Crystal record: W5Ge3Si7 (Fmm2)

The starting structure is that of WSi2 (I4/mmm), with 3/10 of the Si replaced by Ge in one ordered arrangement.

PBE: plane-wave DFT (VASP), gave the structure
PET-MAD-S 1.6: machine-learned potential, relaxed for itself

Computing times, on virtual CPUs of a shared server
Method | k-points | One run
PBE (VASP) | 8×8×8 | 4.1 min on 8 CPUs
PET-MAD-S 1.6 | n/a | under 1 s on 1 CPU
One run is the wall time to compute the 15-atom cell from scratch, at fixed geometry with those k-points, plus any analysis of its bands, orbitals and charges, which differs between methods.

The density of states is a broadened average over interpolated bands, and can be 20% or more from the value at the Fermi level itself. The k-mesh alone can make changes of about 3% in the density of states, so its trend here is hardly resolved.

data_W5Ge3Si7
_symmetry_space_group_name_H-M 'Fmm2'
_symmetry_Int_Tables_number 42
_cell_length_a 4.618
_cell_length_b 23.09
_cell_length_c 7.99
_cell_angle_alpha 90
_cell_angle_beta 90
_cell_angle_gamma 90
loop_
_atom_site_label
_atom_site_fract_x
_atom_site_fract_y
_atom_site_fract_z
Si1 0 0 0.3392
Si2 0 0.3981 0.3368
Si3 0 0.2998 0.1635
Si4 0 0.2015 0.3349
Ge1 0 0 0.6666
Ge2 0 0.1003 0.1666
W1 0 0 0.9972
W2 0 0.1015 0.499
W3 0 0.2989 0.4976

Method | Formation energy (eV/atom) | Volume per atom (Å³) | Bulk modulus (GPa) | Density of states within 0.4 eV of E_F (states/eV per atom)
PBE | −0.189 | 14.20 | n/a | 0.18
PET-MAD-S 1.6 | −0.157 | 13.85 | 192 | n/a

It has no band gap in PBE, and the states at the Fermi level are mainly W d.

At 0 K, PET-MAD-S 1.6 finds no imaginary vibration in a supercell of 60 atoms.